Relaxed structures: Mg2As2O7

In Mg2As2O7, one As atom in 6 was replaced by Si, P or Bi. All runs used one cell of 33 atoms, in which the atoms and the lattice relaxed.

Si substituting for As in Mg2As2O7 (C2/m), 1 in 6, spin-polarized, relaxed in PBE:
33
Lattice="-5.5217 0 -4.6813 -4.4269 -4.2869 4.714 -4.4269 4.2869 4.714" pbc="T T T"
O -5.488 0 -4.292
O -4.892 -1.268 -1.318
O -4.892 1.268 -1.318
O -2.247 0 -1.136
O -8.935 0 -0.993
Si -5.07 0 -0.292
O -6.552 0 0.414
As -1.739 0 0.485
As -8.264 0 0.567
O -4.078 0 0.991
O -1.927 -1.446 1.361
O -1.927 1.446 1.361
O -8.56 -1.421 1.456
O -8.56 1.421 1.456
Mg -7.147 -2.671 2.348
Mg -10.522 -1.642 2.35
Mg -3.838 -1.595 2.344
Mg -10.522 1.642 2.35
Mg -3.838 1.595 2.344
Mg -7.147 2.671 2.348
O -5.779 -1.418 3.294
O -5.779 1.418 3.294
O -12.598 -1.405 3.422
O -12.598 1.405 3.422
O -10.241 0 3.617
As -6.065 0 4.183
As -12.793 0 4.339
O -7.804 0 4.28
As -9.37 0 5.079
O -11.879 0 5.79
O -5.445 0 5.76
O -9.517 -1.422 5.981
O -9.517 1.422 5.981

P substituting for As in Mg2As2O7 (C2/m), 1 in 6, relaxed in PBE:
33
Lattice="-5.4837 0 -4.6512 -4.3865 -4.3086 4.672 -4.3865 4.3086 4.672" pbc="T T T"
O -5.391 0 -4.256
O -4.787 -1.278 -1.299
O -4.787 1.278 -1.299
O -2.208 0 -1.13
P -5.044 0 -0.466
O -6.558 0 -0.028
As -8.262 0 0.46
As -1.659 0 0.463
O -4.249 0 0.875
O -10.636 0 1.039
O -1.921 -1.426 1.344
O -1.921 1.426 1.344
O -5.183 -2.865 1.353
O -8.407 -1.428 1.366
O -8.407 1.428 1.366
O -5.183 2.865 1.353
Mg -7.117 -2.697 2.339
Mg -3.856 -1.612 2.258
Mg -3.856 1.612 2.258
Mg -7.117 2.697 2.339
Mg -10.39 -1.669 2.352
Mg -10.39 1.669 2.352
O -12.454 -1.408 3.322
O -5.87 -1.4 3.317
O -12.454 1.408 3.322
O -5.87 1.4 3.317
O -9.949 0 3.562
O -3.471 0 3.555
As -12.648 0 4.229
As -6.065 0 4.24
O -7.614 0 5.015
As -9.372 0 5.161
O -11.724 0 5.668

Bi substituting for As in Mg2As2O7 (C2/m), 1 in 6, relaxed in PBE:
33
Lattice="-5.5223 0 -4.7563 -4.5232 -4.3478 4.899 -4.5232 4.3478 4.899" pbc="T T T"
O -2.536 0 -0.988
O -9.062 0 -0.869
Bi -4.802 0 -0.323
As -1.451 0 0.402
O -6.651 0 0.635
As -8.357 0 0.672
O -5.265 -2.935 1.49
O -8.724 -1.423 1.514
O -4.033 0 1.509
O -8.724 1.423 1.514
O -5.265 2.935 1.49
Mg -7.362 -2.652 2.476
Mg -10.641 -1.607 2.52
Mg -10.641 1.607 2.52
Mg -7.362 2.652 2.476
Mg -4.069 -1.658 2.705
Mg -4.069 1.658 2.705
O -9.239 -2.678 3.508
O -12.608 -1.458 3.537
O -6.018 -1.409 3.537
O -6.018 1.409 3.537
O -12.608 1.458 3.537
O -9.239 2.678 3.508
O -10.51 0 4.014
As -12.788 0 4.426
As -6.298 0 4.453
O -8.038 0 4.643
As -9.583 0 5.467
O -5.635 0 6.01
O -12.328 0 6.083
O -6.105 -2.939 6.184
O -6.105 2.939 6.184
O -9.06 0 9.185
